Trigonal Ag3Mn3VSe8 from first principles

The starting structure is a calculated one from the Alexandria database (agm004688022).

Our DFT code relaxed the cell in PBEsol, with our DFT code's soft PAW datasets, plane waves to 420 eV, Gaussian smearing of 0.1 eV. That geometry also served for HLE17 (VASP). A copy was also relaxed with the machine-learned potential PET-OMat-S and r2SCAN (our DFT code).

Computing times, on virtual CPUs of a shared AMD EPYC server
Method | k-points | One run
PBEsol (our DFT code) | 5×5×5 | 2.4 min on 1 CPU
r2SCAN (our DFT code) | 5×5×5 | 75 s on 2 CPUs
HLE17 (VASP) | 5×5×5 | not given
HSE06 (VASP) | 3×3×3 | not given
PET-OMat-S | n/a | under 1 s on 1 CPU
PBEsol+DMFT (w2dynamics) | 6×6×6 | not given
One run is the wall time to compute the 15-atom cell from scratch, at fixed geometry with those k-points, plus any analysis of its bands, orbitals and charges, which differs between methods. DMFT's k-points and times are for primitive cells, which can have fewer atoms, and one run covers its bands and all the iterations of its loop.

The formation energy's elemental references include antiferromagnetic fcc Mn. HLE17 is the meta-GGA TPSS with its exchange raised by a quarter and its correlation halved, for band gaps. The density of states is a broadened average over interpolated bands, and can be 20% or more from the value at the Fermi level itself. Bulk Ag3Mn3VSe8 was computed with parallel spins. At its relaxed geometry under PBEsol, the lower of two antiparallel starts ends about 15 meV per magnetic atom higher, and no other order was tried.

Trigonal, R-3m (No. 166, hexagonal axes), with a = 7.234 Å, c = 19.650 Å
V 3a (0, 0, 0)
Mn 9e (0, 1/2, 0)
Se 6c (0, 0, 0.2597), 18h (0.1660, 0.3321, 0.0726)
Ag 9d (0, 1/2, 1/2)

Property | PBEsol | PET-OMat-S | r2SCAN | HLE17
Formation energy (eV/atom) | −0.309 | −0.361 | −0.588 | n/a
Spin moment per atom (μB) | 0.87 | n/a | 0.87 | 0.87
Volume per atom (Å³) | 19.79 | 21.13 | 20.91 | n/a
Bulk modulus (GPa) | 67 | 54 | 62 | n/a
Density of states within 0.4 eV of E_F (states/eV per atom) | 0.48 | n/a | 0.37 | 0.39
Shear modulus (GPa) | 19 | 11 | 17 | n/a

It has no band gap in PBEsol, and the states at the Fermi level are mainly V d, Se p and Mn d. LDA in the program VASP disagrees on the density of states within 0.4 eV of E_F, giving 0.63 states/eV per atom. The hybrid HSE06 in our DFT code has no result, as its electronic state failed the program's own checks. Dynamical mean-field theory (PBEsol+DMFT in w2dynamics; U = 6 eV and J = 0.76 eV on Mn d; U = 4.9 eV and J = 0.64 eV on V d; a static U of 3 eV on Se p) describes the paramagnet at 600 K. Such results depend on U and J, and some true Mott insulators stay metals. The paramagnet is a bad metal, in which d electrons of Mn scatter too strongly to form quasiparticles, so it has no mass enhancement. It has unscreened d moments of up to 3.8 μB.

At 0 K, PBEsol finds no imaginary vibration at the zone centre.